Relaxed structures: Cu2InGaO4

A uniaxial stress strained Cu2InGaO4 along [0001]. Positive strain is tensile. The atoms and the rest of the lattice relaxed, so that the only stress is the imposed one.

Cu2InGaO4 (P-3m1), +0.5% uniaxial strain along [0001], relaxed in PBEsol (VASP):
{"group": "P-3m1", "cell": {"a": 3.131, "c": 11.601}, "sites": [["Cu", "2d", "1/3", "2/3", 0.2584], ["Ga", "1b", 0, 0, 0.5], ["In", "1a", 0, 0, 0], ["O", "2d", "1/3", "2/3", 0.1], ["O", "2d", "1/3", "2/3", 0.4172]]}

Cu2InGaO4 (P-3m1), +1.5% uniaxial strain along [0001], relaxed in PBEsol (VASP):
{"group": "P-3m1", "cell": {"a": 3.12, "c": 11.716}, "sites": [["Cu", "2d", "1/3", "2/3", 0.2584], ["Ga", "1b", 0, 0, 0.5], ["In", "1a", 0, 0, 0], ["O", "2d", "1/3", "2/3", 0.1005], ["O", "2d", "1/3", "2/3", 0.4167]]}

Cu2InGaO4 (P-3m1), +1.5% uniaxial strain along [0001], other dimensions held, relaxed in PBEsol (VASP):
{"group": "P-3m1", "cell": {"a": 3.137, "c": 11.716}, "sites": [["Cu", "2d", "1/3", "2/3", 0.2583], ["Ga", "1b", 0, 0, 0.5], ["In", "1a", 0, 0, 0], ["O", "2d", "1/3", "2/3", 0.1001], ["O", "2d", "1/3", "2/3", 0.4168]]}
